Relaxed structures from a DFT study of Na on Ga's site in ZnInGaO4 (R3m); ordered model

They can include metastable forms, forms that only their symmetry keeps from distorting, and reference structures, such as a clean host or a free molecule. Many lattices were held, and may come from another functional.

A supercell with the defect (8 Ga, 9 In, 1 Na, 36 O and 9 Zn atoms, charge -2), relaxed in r2SCAN:
63
Lattice="-4.9757 -8.6182 0 -9.9514 0 0 3.3171 -3.8303 -8.603" pbc="T T T"
Zn -3.305 -9.584 -8.537
Zn -4.978 -6.687 -8.537
Zn -1.648 -6.696 -8.527
O -3.316 -7.659 -8.41
O -5.018 -10.549 -8.089
O -1.608 -10.546 -8.072
O -6.671 -7.688 -8.09
O 0.045 -7.685 -8.069
O -4.963 -4.737 -8.073
O -1.658 -4.735 -8.069
O -8.293 -10.532 -8.044
O 1.653 -4.79 -8.038
O -3.313 -9.793 -6.163
O -5.16 -6.593 -6.164
O -1.48 -6.601 -6.153
Ga -11.613 -10.559 -6.056
Ga -4.972 -10.551 -6.087
Ga -8.293 -10.535 -6.079
O -9.955 -9.58 -6.076
O -6.635 -9.577 -6.105
Na -3.322 -7.664 -6.147
Ga -9.936 -7.649 -6.08
Ga -6.647 -7.65 -6.088
O -8.291 -6.695 -6.076
Ga -8.285 -4.784 -6.052
Ga -4.999 -4.779 -6.057
Ga -1.64 -4.782 -6.08
O -6.639 -3.834 -6.11
O -3.321 -3.834 -6.076
O 0.008 -3.834 -6.076
O -9.93 -7.679 -4.109
O -6.648 -7.686 -4.121
O -8.269 -4.775 -4.093
O -4.996 -4.753 -4.08
O -1.663 -4.761 -4.109
O -6.614 -1.952 -4.079
O -3.309 -1.911 -4.13
O -0.028 -1.916 -4.121
O -3.326 -7.667 -3.977
In -13.271 -9.565 -3.06
In -11.623 -6.711 -3.083
In -8.284 -6.707 -3.053
In -4.967 -6.711 -3.06
In -9.95 -3.822 -3.052
In -9.946 -9.581 -3.042
In -6.632 -9.575 -3.049
In -3.318 -3.824 -3.042
In -6.625 -3.826 -2.874
O -11.573 -8.622 -1.977
O -8.283 -8.623 -1.987
O -5.012 -8.64 -1.964
O -9.96 -5.751 -2.01
O -6.626 -5.809 -1.978
O -3.301 -5.712 -1.977
O -1.658 -2.863 -1.987
O -8.343 -2.835 -1.978
O -4.91 -2.835 -1.956
Zn -11.608 -8.611 -0.024
Zn -8.286 -8.619 -0.022
Zn -4.975 -8.616 -0.008
Zn -9.961 -5.75 -0.037
Zn -3.31 -5.745 -0.024
Zn -1.657 -2.864 -0.022

A supercell with the defect (24 Ga, 25 In, 1 Na, 100 O and 25 Zn atoms, charge -2), relaxed in r2SCAN:
175
Lattice="-8.2929 -4.7879 8.603 0 9.5758 8.603 -8.2929 4.7879 -8.603" pbc="T T T"
Zn -8.293 4.788 -8.586
O -8.293 4.788 -6.117
Ga -9.943 3.835 -6.038
Ga -6.642 3.835 -6.038
Ga -8.293 6.694 -6.038
O -9.922 3.847 -4.087
O -6.663 3.847 -4.087
O -8.293 6.669 -4.087
In -13.267 1.916 -3.045
In -9.946 1.917 -3.038
In -6.64 1.916 -3.038
In -3.319 1.916 -3.045
In -11.606 4.792 -3.038
In -4.98 4.792 -3.038
In -9.953 7.655 -3.038
In -6.633 7.655 -3.038
In -8.293 10.531 -3.045
In -8.293 4.788 -2.823
O -8.293 2.797 -1.96
O -11.622 2.866 -1.996
O -4.964 2.866 -1.996
O -10.017 5.783 -1.96
O -6.569 5.783 -1.96
O -8.293 8.632 -1.995
Zn -11.627 2.863 -0.022
Zn -4.958 2.863 -0.022
Zn -8.293 8.638 -0.022
Zn -8.293 2.856 0.091
Zn -9.967 5.754 0.091
Zn -6.619 5.754 0.091
O -8.293 4.788 0.161
O -10.018 1.871 0.517
O -6.568 1.871 0.517
O -11.682 4.753 0.517
O -4.904 4.753 0.517
O -9.957 7.741 0.517
O -6.628 7.74 0.517
O -13.294 1.9 0.558
O -3.291 1.9 0.558
O -8.293 10.563 0.558
O -8.293 2.64 2.397
Na -8.295 4.789 2.447
O -10.155 5.863 2.397
O -6.433 5.862 2.397
Ga -11.619 -0.968 2.529
Ga -8.293 -0.954 2.526
Ga -4.967 -0.968 2.529
O -13.273 -0.006 2.522
O -9.969 -0.04 2.518
O -6.617 -0.039 2.518
O -3.313 -0.006 2.522
Ga -13.264 1.918 2.529
Ga -9.954 1.884 2.509
Ga -6.631 1.884 2.509
Ga -3.322 1.918 2.529
O -14.934 2.872 2.522
O -11.614 2.871 2.506
O -4.972 2.871 2.506
O -1.651 2.872 2.522
Ga -14.941 4.785 2.529
Ga -11.64 4.801 2.509
Ga -4.947 4.801 2.509
Ga -1.645 4.785 2.529
O -13.312 5.75 2.519
O -3.274 5.75 2.519
Ga -13.265 7.659 2.526
Ga -9.978 7.68 2.509
Ga -6.608 7.679 2.509
Ga -3.32 7.659 2.526
O -8.293 8.622 2.506
O -11.636 8.654 2.519
O -4.95 8.653 2.519
Ga -11.615 10.547 2.529
Ga -8.293 10.528 2.529
Ga -4.971 10.546 2.529
O -9.954 11.498 2.522
O -6.631 11.498 2.522
O -11.618 -0.963 4.486
O -8.293 -0.963 4.484
O -4.968 -0.963 4.486
O -13.266 1.916 4.474
O -9.967 1.905 4.48
O -6.619 1.905 4.48
O -3.319 1.916 4.474
O -14.935 4.783 4.486
O -11.627 4.78 4.48
O -4.959 4.78 4.48
O -1.65 4.784 4.486
O -13.273 7.663 4.484
O -9.953 7.679 4.48
O -6.633 7.679 4.48
O -3.313 7.663 4.484
O -11.61 10.543 4.486
O -8.293 10.531 4.474
O -4.975 10.542 4.486
O -8.293 4.788 4.621
In -9.953 0.008 5.544
In -6.633 0.008 5.544
In -11.608 2.874 5.544
In -8.293 2.889 5.53
In -4.978 2.874 5.544
In -13.263 5.74 5.544
In -9.937 5.737 5.53
In -6.649 5.737 5.53
In -3.323 5.74 5.544
In -11.603 8.616 5.544
In -8.293 8.616 5.544
In -4.983 8.616 5.544
In -8.293 -2.871 5.566
In -14.925 8.617 5.566
In -1.66 8.617 5.566
O -9.948 -1.913 6.62
O -6.637 -1.912 6.62
O -11.599 0.956 6.611
O -8.293 0.966 6.608
O -4.986 0.956 6.611
O -13.265 3.84 6.611
O -9.986 3.811 6.64
O -6.6 3.811 6.64
O -3.321 3.84 6.611
O -14.923 6.704 6.62
O -11.603 6.699 6.608
O -8.293 6.742 6.64
O -4.983 6.699 6.608
O -1.662 6.704 6.62
O -13.268 9.572 6.62
O -9.958 9.568 6.611
O -6.627 9.568 6.611
O -3.318 9.572 6.62
Zn -9.942 -1.915 8.597
Zn -6.643 -1.915 8.597
Zn -11.592 0.96 8.578
Zn -8.293 0.969 8.574
Zn -4.994 0.96 8.578
Zn -13.257 3.845 8.578
Zn -9.954 3.829 8.588
Zn -6.632 3.829 8.588
Zn -3.328 3.845 8.578
Zn -14.922 6.711 8.597
Zn -11.6 6.697 8.574
Zn -8.293 6.706 8.588
Zn -4.985 6.698 8.574
Zn -1.663 6.711 8.597
Zn -13.273 9.568 8.597
Zn -9.958 9.559 8.578
Zn -6.627 9.559 8.578
Zn -3.313 9.568 8.597
O -8.293 -2.871 9.172
O -9.93 -0.003 9.156
O -6.656 -0.003 9.156
O -11.61 2.873 9.164
O -8.293 2.875 9.168
O -4.976 2.873 9.164
O -9.949 5.744 9.168
O -6.636 5.744 9.168
O -13.26 5.765 9.156
O -3.326 5.765 9.156
O -14.925 8.617 9.172
O -11.623 8.601 9.156
O -8.293 8.618 9.163
O -4.963 8.601 9.156
O -1.66 8.617 9.172
O -8.293 0.966 11.128
Ga -8.293 2.876 11.135
O -9.949 3.832 11.123
O -6.636 3.832 11.123
Ga -9.948 5.744 11.135
Ga -6.637 5.744 11.135
O -11.603 6.699 11.128
O -8.293 6.701 11.123
O -4.983 6.699 11.128
O -8.293 2.878 13.093
O -9.947 5.743 13.093
O -6.639 5.743 13.093
O -8.293 4.788 15.237

A supercell with the defect (8 Ga, 9 In, 1 Na, 36 O and 9 Zn atoms, charge -2), relaxed in HSE06:
63
Lattice="-4.9688 -8.6062 0 -9.9376 0 0 3.3125 -3.825 -8.6122" pbc="T T T"
Zn -3.303 -9.57 -8.561
Zn -4.972 -6.681 -8.561
Zn -1.65 -6.689 -8.552
O -3.313 -7.649 -8.407
O -5.011 -10.535 -8.095
O -1.611 -10.532 -8.08
O -6.661 -7.676 -8.095
O 0.04 -7.673 -8.074
O -4.959 -4.734 -8.08
O -1.657 -4.734 -8.074
O -8.282 -10.518 -8.047
O 1.65 -4.784 -8.04
O -3.311 -9.792 -6.158
O -5.164 -6.58 -6.159
Ga -11.601 -10.546 -6.064
Ga -8.283 -10.52 -6.084
Ga -4.964 -10.538 -6.091
O -9.944 -9.566 -6.082
O -6.626 -9.563 -6.107
Na -3.319 -7.655 -6.142
Ga -9.925 -7.636 -6.085
Ga -6.638 -7.637 -6.091
O -8.281 -6.689 -6.081
O -1.47 -6.587 -6.144
Ga -8.276 -4.779 -6.059
Ga -4.995 -4.775 -6.064
Ga -1.638 -4.778 -6.085
O -6.63 -3.829 -6.107
O -3.318 -3.83 -6.082
O 0.005 -3.828 -6.081
O -9.917 -7.67 -4.11
O -6.642 -7.676 -4.121
O -8.264 -4.772 -4.102
O -1.663 -4.754 -4.11
O -4.985 -4.749 -4.084
O -6.604 -1.944 -4.084
O -3.306 -1.909 -4.135
O -0.031 -1.915 -4.121
O -3.323 -7.656 -3.967
In -13.253 -9.554 -3.068
In -6.625 -9.563 -3.059
In -11.606 -6.701 -3.09
In -8.274 -6.699 -3.062
In -4.962 -6.702 -3.068
In -9.939 -3.817 -3.062
In -3.315 -3.82 -3.05
In -9.934 -9.567 -3.05
In -6.617 -3.821 -2.907
O -11.557 -8.611 -1.989
O -8.273 -8.613 -2.001
O -5.008 -8.629 -1.979
O -6.62 -5.793 -2.001
O -9.946 -5.742 -2.024
O -3.298 -5.703 -1.989
O -1.658 -2.858 -2.001
O -8.327 -2.837 -2.001
O -4.91 -2.835 -1.978
Zn -11.592 -8.601 -0.03
Zn -8.277 -8.608 -0.028
Zn -4.969 -8.605 -0.017
Zn -9.947 -5.742 -0.043
Zn -3.308 -5.737 -0.03
Zn -1.657 -2.863 -0.029

A supercell with the defect (8 Ga, 9 In, 1 Na, 36 O and 9 Zn atoms, charge -2), relaxed in PBEsol:
63
Lattice="-4.9748 -8.6167 0 -9.9497 0 0 3.3166 -3.8296 -8.5971" pbc="T T T"
Zn -3.307 -9.585 -8.533
Zn -4.98 -6.686 -8.533
Zn -1.648 -6.695 -8.525
O -3.316 -7.658 -8.425
O -5.019 -10.548 -8.089
O -1.609 -10.544 -8.072
O -6.672 -7.687 -8.089
O 0.044 -7.684 -8.069
O -4.963 -4.736 -8.072
O -1.659 -4.735 -8.069
O -8.293 -10.531 -8.043
O 1.65 -4.79 -8.036
O -3.314 -9.794 -6.17
O -5.161 -6.593 -6.17
O -1.482 -6.601 -6.158
Ga -11.614 -10.56 -6.053
Ga -4.97 -10.552 -6.085
Ga -8.293 -10.533 -6.078
O -9.957 -9.578 -6.074
O -6.633 -9.575 -6.104
Na -3.323 -7.665 -6.148
Ga -9.936 -7.645 -6.079
Ga -6.647 -7.646 -6.085
O -8.291 -6.694 -6.072
Ga -5.002 -4.78 -6.053
Ga -1.639 -4.783 -6.079
O -6.64 -3.835 -6.111
O -3.322 -3.836 -6.074
O 0.008 -3.835 -6.072
Ga -8.285 -4.784 -6.048
O -9.933 -7.676 -4.107
O -6.646 -7.683 -4.118
O -8.267 -4.773 -4.089
O -5 -4.755 -4.075
O -1.664 -4.764 -4.107
O -6.617 -1.953 -4.075
O -3.31 -1.911 -4.129
O -0.027 -1.914 -4.118
O -3.328 -7.667 -3.974
In -13.27 -9.564 -3.053
In -11.623 -6.711 -3.076
In -8.285 -6.706 -3.053
In -4.967 -6.711 -3.053
In -9.95 -3.822 -3.053
In -9.947 -9.58 -3.044
In -6.633 -9.574 -3.049
In -3.32 -3.825 -3.044
In -6.626 -3.826 -2.863
O -11.571 -8.621 -1.976
O -8.284 -8.622 -1.99
O -5.014 -8.639 -1.963
O -9.959 -5.75 -2.01
O -6.628 -5.811 -1.975
O -3.302 -5.71 -1.976
O -1.66 -2.863 -1.99
O -8.346 -2.835 -1.975
O -4.908 -2.834 -1.956
Zn -11.606 -8.61 -0.026
Zn -8.285 -8.618 -0.027
Zn -4.976 -8.616 -0.008
Zn -9.961 -5.749 -0.039
Zn -3.311 -5.744 -0.026
Zn -1.658 -2.864 -0.027
